Cu2CoAg (Pmmm)

Cu2CoAg was built from Ru2CoAg (Pmmm; itself made from NiFe by substitution) by replacing Ru by Cu.

The geometry is from PBE (VASP, 500 eV cutoff) under symmetry constraints. Single-point runs followed with LAK (VASP). Values from the machine-learned potential MACE-MPA-0 follow a separate relaxation.

Computing times, on virtual CPUs of a shared server
Method | k-points | One run
PBE (VASP) | 15×11×7 | 4 min on 1 CPU
LAK (VASP) | 15×11×7 | 20 min on 6 CPUs
MACE-MPA-0 | n/a | under 1 s on 1 CPU
One run is the wall time to compute the 4-atom cell from scratch, at fixed geometry with those k-points, plus any analysis of its bands, orbitals and charges, which differs between methods.

The plasma energy is the unscreened one, from the bands' slopes on the Fermi surface, which was sampled on a fine grid of its own, and not on the k-mesh. It is not the plasmon's energy, which is shifted by transitions between bands. Among metals that have been measured, Drude fits to optical data mostly come within 10% of such values for simple and noble metals. They are up to about 40% lower for transition metals and their compounds, and lower still for strongly correlated ones. The mean over directions is a root mean square. Bulk Cu2CoAg was computed with parallel spins. At its relaxed geometry under PBE, the lower of two antiparallel starts ends within 15 meV per magnetic atom, so the true order is left open.

The crystal is orthorhombic (Pmmm). Its primitive cell in extended XYZ format, in Å:
4
Lattice="2.705 0 0 0 3.4271 0 0 0 5.7239" pbc="T T T"
Co 1.353 1.714 0
Cu 0 0 4.465
Cu 0 0 1.259
Ag 1.353 1.714 2.862

Property | Method and value
Formation energy (eV/atom) | PBE gives 0.222, MACE-MPA-0 gives 0.223
Spin moment per atom (μB) | PBE gives 0.39, LAK gives 0.49
Volume per atom (Å³) | PBE gives 13.27, MACE-MPA-0 gives 13.30
Drude plasma energy (mean over directions), in eV | PBE gives 5.72

It has no band gap in PBE, and the states at the Fermi level are mainly Co d.

At 0 K, MACE-MPA-0 finds it unstable, with imaginary vibration in a supercell of 32 atoms (down to 79i cm⁻¹). In PBE it is unstable against its elements.